Ba2SnPb3O6 (P1)

This crystal was built from BaSn2O3 (C2/c) by replacing 75% of the Sn by Pb in an ordered pattern.

How was it computed?
Our DFT code relaxed the cell in r2SCAN, with our DFT code's soft PAW datasets, plane waves to 500 eV, Gaussian smearing of 0.02 eV. That geometry also served for the hybrid HSE06 (our DFT code). A copy was also relaxed with PBEsol (our DFT code).

Computing times, on virtual CPUs of a shared AMD EPYC server
Method | k-points | One run
r2SCAN (our DFT code) | 5×5×3 | 2.2 min on 1 CPU
PBEsol (our DFT code) | 5×5×3 | 84 s on 1 CPU
LAK (VASP) | 5×5×3 | not given
DD-RSH-CAM (VASP) | 3×3×2 | not given
HSE06 (our DFT code) | 3×3×2 | 82 s on 1 CPU
One run is the wall time to compute the 12-atom cell from scratch, at fixed geometry with those k-points, plus any analysis of its bands, orbitals and charges, which differs between methods. One run of DD-RSH-CAM (VASP) leaves out the run for its permittivity.

Spin-orbit coupling is left out of the properties listed below, though the crystal holds Pb.

Where are the atoms?
The crystal is triclinic (P1). Its primitive cell in fractional coordinates:
a, b, c = 6.222, 6.264, 8.106 Å; α, β, γ = 89.55°, 91.58°, 124.64°
O 0.4107 0.6308 0.252
O 0.5706 0.3517 0.7374
O 0.9867 0.2663 0.5195
O 0.0178 0.7447 0.4815
O 0.721 0.9953 0.974
O 0.2636 0.9699 0.0336
Pb 0.6741 0.3377 0.4841
Pb 0.3304 0.6711 0.5115
Pb 0.6707 0.3255 0.9921
Sn 0.3403 0.6885 0.0127
Ba 0.9892 0.0224 0.2499
Ba 0.0248 0.9962 0.7516

What does the calculation predict?
Band gap (eV): r2SCAN gives 1.94, HSE06 gives 2.34, PBEsol gives 1.56
Formation energy (eV/atom): r2SCAN gives −1.846, PBEsol gives −1.707
Volume per atom (Å³): r2SCAN gives 21.65, PBEsol gives 20.94
Mean static permittivity: r2SCAN gives 16.0, PBEsol gives 17.0

In r2SCAN the gap is indirect; the conduction edge is mainly Pb p and Sn p. BEEF-vdW in the program VASP disagrees on the volume per atom, giving 23.36 Å³.

What is known of its stability?
At 0 K, r2SCAN finds no imaginary vibration at the zone centre. Its r2SCAN energy of mixing from BaSn2O3 and BaPb2O3 in the C2/c structure is −5 meV/atom.